Relaxed structures: SiCO4

A uniaxial stress strained SiCO4 along [001]. Positive strain is tensile. Indices refer to the conventional cell of the ordered crystal (C2221). On the tetragonal axes of the simpler crystal in which C and Si aren't told apart, [001] is of the type <001>. The atoms and the rest of the lattice relaxed, so that the only stress is the imposed one.

SiCO4 (C2221), -1.2% uniaxial strain along [001], relaxed in PBEsol (VASP):
{"group": "C222_1", "cell": {"a": 6.274, "b": 6.275, "c": 6.162}, "sites": [["C", "4b", 0, 0.3172, 0.75], ["O", "8c", 0.0277, 0.1954, 0.9349], ["O", "8c", 0.177, 0.4464, 0.7196], ["Si", "4a", 0.1886, 0, 0]]}

SiCO4 (C2221), -2.4% uniaxial strain along [001], relaxed in PBEsol (VASP):
{"group": "C222_1", "cell": {"a": 6.285, "b": 6.286, "c": 6.088}, "sites": [["C", "4a", 0.1821, 0.5, 0.5], ["O", "8c", 0.0531, 0.3231, 0.5288], ["O", "8c", 0.1957, 0.0266, 0.8131], ["Si", "4b", 0, 0.1875, 0.75]]}

SiCO4 (C2221), -3.6% uniaxial strain along [001], relaxed in PBEsol (VASP):
{"group": "C222_1", "cell": {"a": 6.295, "b": 6.299, "c": 6.013}, "sites": [["C", "4a", 0.1813, 0.5, 0.5], ["O", "8c", 0.0526, 0.3232, 0.5271], ["O", "8c", 0.1959, 0.0256, 0.8112], ["Si", "4b", 0, 0.1865, 0.75]]}

SiCO4 (C2221), -3.6% uniaxial strain along [001], other dimensions held, relaxed in PBEsol (VASP):
{"group": "C222_1", "cell": {"a": 6.263, "b": 6.265, "c": 6.013}, "sites": [["C", "4b", 0, 0.3202, 0.75], ["O", "8c", 0.024, 0.1972, 0.9393], ["O", "8c", 0.1779, 0.4493, 0.724], ["Si", "4a", 0.1854, 0, 0]]}
